Computed properties of In2BPAs2 (I-4m2)

In2BPAs2 was derived from In2GaPAs2 (I-4m2; itself made from InAs by substitution) by replacing Ga by B.

Structure relaxed by PBE in the program VASP. Also run on that structure: the hybrid HSE06+D3(BJ) (VASP). Relaxed separately: the machine-learned potential PET-OMat-S+D3(BJ).

Computing times, on virtual CPUs of a shared server
Method | k-points | One run
PBE (VASP) | 6×6×6 | not given
r2SCAN+D3(BJ) (GPAW) | 6×6×6 | 6 min on 4 CPUs
HSE06+D3(BJ) (VASP) | 3×3×3 | not given
PET-OMat-S+D3(BJ) | n/a | under 1 s on 1 CPU
One run is the wall time to compute the 6-atom cell from scratch, at fixed geometry with those k-points, plus any analysis of its bands, orbitals and charges, which differs between methods.

The formation energy's elemental references include orthorhombic P.

data_In2BPAs2
_symmetry_space_group_name_H-M 'I-4m2'
_symmetry_Int_Tables_number 119
_cell_length_a 3.926
_cell_length_b 3.926
_cell_length_c 17.719
_cell_angle_alpha 90
_cell_angle_beta 90
_cell_angle_gamma 90
loop_
_atom_site_label
_atom_site_fract_x
_atom_site_fract_y
_atom_site_fract_z
P1 0 0 0
B1 0.5 0 0.25
As1 0 0 0.3122
In1 0 0.5 0.0898

In has 2 As at 2.62 and 2 P at 2.53 Å; B has 4 As at 2.25 Å.

Property | PBE | HSE06+D3(BJ) | PET-OMat-S+D3(BJ)
Band gap (eV) | 0.00 | 0.51 | n/a
Formation energy (eV/atom) | 0.096 | n/a | 0.115
Volume per atom (Å³) | 22.76 | n/a | 22.02
Bulk modulus (GPa) | 67 | n/a | 73
Highest TO phonon at Γ (cm⁻¹) | 536 | n/a | 538

It has no band gap in PBE.

At 0 K, PBE finds no imaginary vibration at the zone centre. In PBE it is unstable against its elements.